Relaxed structures: Mo2Pd3

Films of Mo2Pd3 with (110) faces were cut to different thicknesses. Each has the bulk's composition, and bare surfaces. Indices refer to the conventional cell of the ordered crystal (I4/mmm). On the cubic axes of the simpler crystal in which Mo and Pd aren't told apart, (110) is of the type {100}. The in-plane lattice was held at the bulk's, and all atoms relaxed.

Mo2Pd3 (I4/mmm), relaxed in PBEsol (Quantum ESPRESSO):
{"group": "I4/mmm", "cell": {"a": 2.717, "c": 19.87}, "sites": [["Mo", "4e", 0, 0, 0.3985], ["Pd", "2a", 0, 0, 0], ["Pd", "4e", 0, 0, 0.1979]]}

The (110) surface of Mo2Pd3 (I4/mmm), 3.8 Å film, relaxed in r2SCAN (VASP):
10
Lattice="3.868 0 0 -1.934 10.0325 0 0 0 14.9206" pbc="T T F"
Pd 1.934 0 6.539
Pd 1.934 4.016 6.479
Pd 0 6.017 6.479
Mo 0 2.057 6.687
Mo 1.934 7.975 6.687
Mo 1.934 2.057 8.233
Mo 0 7.975 8.233
Pd 0 0 8.381
Pd 0 4.016 8.442
Pd 1.934 6.017 8.442

The (110) surface of Mo2Pd3 (I4/mmm), 3.8 Å film, relaxed in PBEsol (Quantum ESPRESSO):
10
Lattice="3.8424 0 0 -1.9212 9.9347 0 0 0 14.9206" pbc="T T F"
Pd 1.921 0 6.548
Pd 1.921 3.977 6.49
Pd 0 5.958 6.49
Mo 0 2.037 6.685
Mo 1.921 7.898 6.685
Mo 1.921 2.037 8.235
Mo 0 7.898 8.235
Pd 0 0 8.372
Pd 0 3.977 8.43
Pd 1.921 5.958 8.43

The (110) surface of Mo2Pd3 (I4/mmm), 5.8 Å film, relaxed in r2SCAN (VASP):
15
Lattice="3.868 0 0 -1.934 10.0325 0 0 0 16.8412" pbc="T T F"
Pd 1.934 3.924 6.419
Pd 0 6.108 6.419
Pd 1.934 0 6.531
Mo 0 2.054 6.706
Mo 1.934 7.979 6.706
Pd 0 0 8.421
Mo 1.934 2.053 8.421
Pd 0 4.046 8.421
Pd 1.934 5.987 8.421
Mo 0 7.979 8.421
Mo 0 2.054 10.136
Mo 1.934 7.979 10.136
Pd 1.934 0 10.31
Pd 1.934 3.924 10.422
Pd 0 6.108 10.422

The (110) surface of Mo2Pd3 (I4/mmm), 5.8 Å film, relaxed in PBEsol (Quantum ESPRESSO):
15
Lattice="3.8424 0 0 -1.9212 9.9347 0 0 0 16.8412" pbc="T T F"
Pd 1.921 3.894 6.438
Pd 0 6.041 6.438
Pd 1.921 0 6.545
Mo 0 2.038 6.696
Mo 1.921 7.897 6.696
Pd 0 0 8.421
Mo 1.921 2.033 8.421
Pd 0 3.997 8.421
Pd 1.921 5.938 8.421
Mo 0 7.901 8.421
Mo 0 2.038 10.145
Mo 1.921 7.897 10.145
Pd 1.921 0 10.296
Pd 1.921 3.894 10.403
Pd 0 6.041 10.403

The (110) surface of Mo2Pd3 (I4/mmm), 7.7 Å film, relaxed in r2SCAN (VASP):
20
Lattice="3.868 0 0 -1.934 10.0325 0 0 0 18.7618" pbc="T T F"
Pd 1.934 3.97 6.432
Pd 0 6.062 6.432
Pd 1.934 0 6.538
Mo 0 2.026 6.641
Mo 1.934 8.007 6.641
Mo 1.934 2.038 8.291
Mo 0 7.995 8.291
Pd 0 0 8.424
Pd 0 3.996 8.403
Pd 1.934 6.036 8.403
Pd 1.934 0 10.338
Pd 1.934 3.996 10.359
Pd 0 6.036 10.359
Mo 0 2.038 10.47
Mo 1.934 7.995 10.47
Mo 1.934 2.026 12.12
Mo 0 8.007 12.12
Pd 0 0 12.224
Pd 0 3.97 12.33
Pd 1.934 6.062 12.33

The (110) surface of Mo2Pd3 (I4/mmm), 7.7 Å film, relaxed in PBEsol (Quantum ESPRESSO):
20
Lattice="3.8424 0 0 -1.9212 9.9347 0 0 0 18.7618" pbc="T T F"
Pd 1.921 3.934 6.459
Pd 0 6.001 6.459
Pd 1.921 0 6.555
Mo 0 2.01 6.649
Mo 1.921 7.925 6.649
Mo 1.921 2.017 8.308
Mo 0 7.917 8.308
Pd 0 0 8.431
Pd 0 3.957 8.41
Pd 1.921 5.978 8.41
Pd 1.921 0 10.331
Pd 1.921 3.957 10.352
Pd 0 5.978 10.352
Mo 0 2.017 10.453
Mo 1.921 7.917 10.453
Mo 1.921 2.01 12.113
Mo 0 7.925 12.113
Pd 0 0 12.207
Pd 0 3.934 12.303
Pd 1.921 6.001 12.303
